Relaxed structures: Ba2Au3Zn4Ge

The amount of Ag in Ba2Au3Zn4Ge was varied, by putting it in place of one Au atom (5-fold site) in cells of 50 and 20 atoms. In each cell the atoms and the lattice relaxed.

Ba2Au3Zn4Ge (P-4m2), relaxed in PBEsol:
{"group": "P-4m2", "cell": {"a": 4.547, "c": 10.512}, "sites": [["Au", "1a", 0, 0, 0], ["Au", "2g", 0, 0.5, 0.375], ["Ba", "2g", 0, 0.5, 0.754], ["Ge", "1b", 0.5, 0.5, 0], ["Zn", "1c", 0.5, 0.5, 0.5], ["Zn", "1d", 0, 0, 0.5], ["Zn", "2g", 0, 0.5, 0.1258]]}

Ba2Au3Zn4Ge (P-4m2), relaxed in HSEsol:
{"group": "P-4m2", "cell": {"a": 4.578, "c": 10.503}, "sites": [["Au", "1a", 0, 0, 0], ["Au", "2g", 0, 0.5, 0.3765], ["Ba", "2g", 0, 0.5, 0.756], ["Ge", "1b", 0.5, 0.5, 0], ["Zn", "1c", 0.5, 0.5, 0.5], ["Zn", "1d", 0, 0, 0.5], ["Zn", "2g", 0, 0.5, 0.1262]]}

Ba2Au3Zn4Ge (P-4m2), relaxed in HSE06:
{"group": "P-4m2", "cell": {"a": 4.645, "c": 10.649}, "sites": [["Au", "1a", 0, 0, 0], ["Au", "2g", 0, 0.5, 0.3761], ["Ba", "2g", 0, 0.5, 0.7565], ["Ge", "1b", 0.5, 0.5, 0], ["Zn", "1c", 0.5, 0.5, 0.5], ["Zn", "1d", 0, 0, 0.5], ["Zn", "2g", 0, 0.5, 0.1258]]}

Ag substituting for Au (5-fold site) in Ba2Au3Zn4Ge (P-4m2), 6.67% Ag, relaxed in r2SCAN:
50
Lattice="9.2814 4.639 0 -4.6451 9.2867 0 0 0 10.4581" pbc="T T T"
Ge 2.318 2.316 0.002
Au -0.009 4.638 0.003
Au 4.647 4.645 0.003
Ge -2.331 6.966 0.004
Ge 2.321 6.968 0.002
Ge 6.96 6.961 0.006
Au -0.003 9.285 0.004
Au 4.638 9.299 0.001
Ge 2.324 11.604 0.004
Au 4.637 13.91 0.001
Zn 2.319 4.642 1.291
Zn 6.967 4.636 1.308
Zn -2.327 9.284 1.306
Zn 2.32 9.286 1.306
Zn 6.953 9.286 1.308
Ba -0.004 2.331 2.554
Ba 4.63 2.317 2.551
Ba 0.008 6.966 2.551
Ba 4.642 6.952 2.554
Ba 4.637 11.604 2.584
Au 2.319 4.642 3.94
Au -2.319 4.647 3.96
Au 6.957 4.636 3.96
Au -2.328 9.289 3.957
Au 2.321 9.281 3.957
Zn -0.002 0.049 5.216
Zn 2.311 2.329 5.225
Zn 4.631 4.63 5.228
Zn 0.008 4.654 5.228
Zn -2.27 6.97 5.212
Zn 2.327 6.955 5.225
Zn 6.96 6.961 5.225
Zn 4.64 9.234 5.216
Zn -0.003 9.285 5.224
Zn 2.263 11.6 5.212
Ag 4.637 11.604 6.449
Au -0.004 2.338 6.519
Au 4.622 2.315 6.519
Au 4.642 6.946 6.519
Au 0.016 6.968 6.519
Ba -2.313 4.638 7.898
Ba 2.319 4.642 7.909
Ba 6.951 4.646 7.898
Ba -2.317 9.292 7.897
Ba 2.31 9.278 7.897
Zn 4.637 11.604 9.142
Zn -0.002 2.309 9.167
Zn 4.641 2.321 9.167
Zn -0.003 6.963 9.167
Zn 4.64 6.974 9.167

Ag substituting for Au (5-fold site) in Ba2Au3Zn4Ge (P-4m2), 6.67% Ag, relaxed in PBEsol:
50
Lattice="9.1187 4.557 0 -4.5647 9.1246 0 0 0 10.4716" pbc="T T T"
Ge 2.279 2.274 0.002
Au -0.01 4.554 0.003
Au 4.566 4.567 0.003
Ge -2.3 6.843 0
Ge 2.277 6.846 0.002
Ge 6.837 6.839 0.007
Au -0.004 9.122 0.004
Ge 2.291 11.402 0
Zn 2.278 4.56 1.307
Zn 6.846 4.555 1.324
Zn -2.288 9.122 1.322
Zn 2.279 9.123 1.322
Zn 6.829 9.122 1.324
Ba -0.003 2.288 2.569
Ba 4.553 2.276 2.565
Ba 0.004 6.844 2.565
Ba 4.559 6.832 2.569
Ba 4.555 11.401 2.601
Au -2.277 4.564 3.94
Au 2.278 4.56 3.921
Au 6.834 4.556 3.94
Au -2.286 9.128 3.938
Au 2.278 9.117 3.938
Zn -0.002 0.041 5.225
Zn 2.274 2.288 5.235
Zn 4.548 4.549 5.237
Zn 0.008 4.571 5.237
Zn -2.239 6.847 5.223
Zn 2.282 6.832 5.235
Zn 6.837 6.839 5.233
Zn -0.004 9.122 5.234
Zn 4.558 9.079 5.225
Zn 2.231 11.398 5.223
Au -0.002 2.294 6.548
Au 4.558 6.826 6.548
Ag 4.555 11.401 6.48
Au 4.545 2.275 6.552
Au 0.011 6.845 6.552
Ba -2.272 4.554 7.896
Ba 2.278 4.56 7.912
Ba 6.828 4.566 7.896
Ba -2.275 9.131 7.897
Ba 2.267 9.113 7.897
Zn 4.555 11.401 9.124
Zn -0.002 2.266 9.163
Zn 4.565 2.281 9.166
Zn -0.008 6.839 9.166
Zn 4.558 6.854 9.163
Au 4.555 9.141 10.47
Au 4.555 13.661 10.47

Ag substituting for Au (5-fold site) in Ba2Au3Zn4Ge (P-4m2), 6.67% Ag, relaxed in HSEsol:
50
Lattice="9.199 4.5985 0 -4.6042 9.2064 0 0 0 10.4305" pbc="T T T"
Ge 2.297 2.292 0.005
Au -0.012 4.595 0.002
Au 4.609 4.607 0.002
Ge -2.313 6.905 0.005
Ge 2.3 6.911 0.005
Ge 6.898 6.901 0.007
Au -0.004 9.204 0.007
Au 4.594 9.221 0
Ge 2.305 11.503 0.005
Au 4.597 13.787 0
Zn 2.298 4.601 1.301
Zn 6.907 4.597 1.323
Zn -2.307 9.203 1.324
Zn 2.299 9.206 1.324
Zn 6.888 9.204 1.323
Ba -0.004 2.312 2.54
Ba 4.589 2.298 2.538
Ba 0.008 6.905 2.538
Ba 4.601 6.89 2.54
Ba 4.596 11.504 2.574
Au -2.298 4.608 3.946
Au 2.298 4.601 3.921
Au 6.895 4.594 3.946
Au -2.311 9.209 3.944
Au 2.303 9.199 3.944
Zn -0.004 0.056 5.199
Zn 2.292 2.311 5.211
Zn 0.01 4.615 5.215
Zn 4.587 4.588 5.215
Zn -2.246 6.91 5.194
Zn 2.305 6.891 5.211
Zn 6.898 6.901 5.21
Zn 4.601 9.147 5.199
Zn -0.004 9.204 5.208
Zn 2.238 11.499 5.194
Ag 4.596 11.504 6.428
Au -0.004 2.32 6.506
Au 4.581 2.294 6.51
Au 0.016 6.909 6.51
Au 4.6 6.883 6.506
Ba -2.291 4.596 7.882
Ba 2.298 4.601 7.898
Ba 6.887 4.607 7.882
Ba -2.295 9.214 7.881
Ba 2.287 9.195 7.881
Zn -0.002 2.286 9.126
Zn 4.602 2.3 9.129
Zn -0.005 6.902 9.129
Zn 4.599 6.916 9.126
Zn 4.596 11.504 9.096

Ag substituting for Au (5-fold site) in Ba2Au3Zn4Ge (P-4m2), 6.67% Ag, relaxed in HSE06:
50
Lattice="9.3374 4.6654 0 -4.6783 9.3499 0 0 0 10.5729" pbc="T T T"
Au -0.014 4.669 0.004
Au 4.677 4.674 0.004
Ge -2.349 7.012 0.005
Ge 7 7.004 0.006
Au -0.008 9.346 0.003
Au 4.662 9.358 0.002
Ge 2.333 11.68 0.005
Au 4.66 13.999 0.002
Zn 2.331 4.671 1.314
Zn 7.01 4.664 1.338
Zn -2.346 9.346 1.333
Zn 2.331 9.346 1.333
Zn 6.991 9.344 1.338
Ba -0.005 2.347 2.56
Ba 4.655 2.33 2.557
Ba 0.008 7.013 2.557
Ba 4.668 6.995 2.56
Ba 4.661 11.679 2.599
Au -2.335 4.679 3.999
Au 2.331 4.671 3.972
Au 6.998 4.663 3.999
Au 2.334 9.341 3.995
Au -2.35 9.351 3.995
Zn -0.003 0.065 5.271
Zn 2.32 2.345 5.281
Zn 0.009 4.687 5.285
Zn 4.654 4.655 5.285
Zn -2.271 7.017 5.262
Zn 2.343 6.997 5.281
Zn 7 7.004 5.281
Zn -0.008 9.346 5.278
Zn 4.666 9.277 5.271
Zn 2.256 11.675 5.262
Ag 4.661 11.679 6.524
Au 4.642 2.326 6.601
Au -0.007 2.36 6.603
Au 0.021 7.016 6.601
Au 4.67 6.982 6.603
Ba -2.329 4.669 8.004
Ba 2.331 4.671 8.018
Ba 6.992 4.674 8.004
Ba 2.32 9.338 8.003
Ba -2.335 9.354 8.003
Zn 4.661 11.679 9.236
Zn -0.003 2.324 9.259
Zn 4.67 2.333 9.256
Zn -0.007 7.009 9.256
Zn 4.666 7.018 9.259
Ge 2.332 2.328 10.571
Ge 2.331 7.014 10.571

Ag substituting for Au (5-fold site) in Ba2Au3Zn4Ge (P-4m2), 16.7% Ag, relaxed in r2SCAN:
20
Lattice="4.6644 4.6688 0 -4.6644 4.6688 0 0 -4.6688 10.3864" pbc="T T T"
Au 0 0.001 0.007
Au 0 4.668 0.007
Ge -2.327 7.003 0.008
Ge 2.327 7.003 0.008
Zn -2.332 4.669 1.281
Zn 2.332 4.669 1.281
Ba 0 2.334 2.496
Ba 0 7.003 2.549
Au -2.332 4.669 3.936
Au 2.332 4.669 3.936
Zn 0 0.052 5.174
Zn -2.28 2.334 5.17
Zn 2.28 2.334 5.17
Zn 0 4.617 5.174
Ag 0 -2.334 6.404
Au 0 2.334 6.503
Ba -2.332 0 7.867
Ba 2.332 0 7.867
Zn 0 -2.334 9.114
Zn 0 2.334 9.137

Ag substituting for Au (5-fold site) in Ba2Au3Zn4Ge (P-4m2), 16.7% Ag, relaxed in PBEsol:
20
Lattice="4.6128 4.6172 0 -4.6128 4.6172 0 0 -4.6172 10.2777" pbc="T T T"
Au 0 0.005 0.005
Ge -2.305 2.309 0.003
Ge 2.305 2.309 0.003
Au 0 4.612 0.005
Zn -2.306 4.617 1.275
Zn 2.306 4.617 1.275
Ba 0 2.309 2.481
Ba 0 6.926 2.517
Au -2.306 4.617 3.888
Au 2.306 4.617 3.888
Zn 0 0.039 5.127
Zn -2.267 2.309 5.121
Zn 2.267 2.309 5.121
Zn 0 4.579 5.127
Ag 0 -2.309 6.349
Au 0 2.309 6.435
Ba -2.306 0 7.782
Ba 2.306 0 7.782
Zn 0 -2.309 9.001
Zn 0 2.309 9.034

Ag substituting for Au (5-fold site) in Ba2Au3Zn4Ge (P-4m2), 16.7% Ag, relaxed in HSEsol:
20
Lattice="4.6334 4.639 0 -4.6334 4.639 0 0 -4.639 10.3278" pbc="T T T"
Au 0 0 0.008
Au 0 4.639 0.008
Ge -2.312 6.959 0.007
Ge 2.312 6.959 0.007
Zn -2.317 4.639 1.29
Zn 2.317 4.639 1.29
Ba 0 2.32 2.463
Ba 0 6.959 2.516
Au -2.317 4.639 3.917
Au 2.317 4.639 3.917
Zn 0 0.054 5.142
Zn -2.262 2.32 5.137
Zn 2.262 2.32 5.137
Zn 0 4.585 5.142
Ag 0 -2.32 6.365
Au 0 2.32 6.468
Ba -2.317 0 7.841
Ba 2.317 0 7.841
Zn 0 -2.32 9.051
Zn 0 2.32 9.074

Ag substituting for Au (5-fold site) in Ba2Au3Zn4Ge (P-4m2), 16.7% Ag, relaxed in HSE06:
20
Lattice="4.6946 4.7001 0 -4.6946 4.7001 0 0 -4.7001 10.5113" pbc="T T T"
Au 0 0.001 0.009
Au 0 4.699 0.009
Ge -2.341 7.05 0.007
Ge 2.341 7.05 0.007
Zn -2.347 4.7 1.308
Zn 2.347 4.7 1.308
Ba 0 2.35 2.489
Ba 0 7.05 2.562
Au -2.347 4.7 3.975
Au 2.347 4.7 3.975
Zn 0 0.072 5.228
Zn -2.276 2.35 5.224
Zn 2.276 2.35 5.224
Zn 0 4.628 5.228
Ag 0 -2.35 6.483
Au 0 2.35 6.61
Ba -2.347 0 7.989
Ba 2.347 0 7.989
Zn 0 -2.35 9.218
Zn 0 2.35 9.249
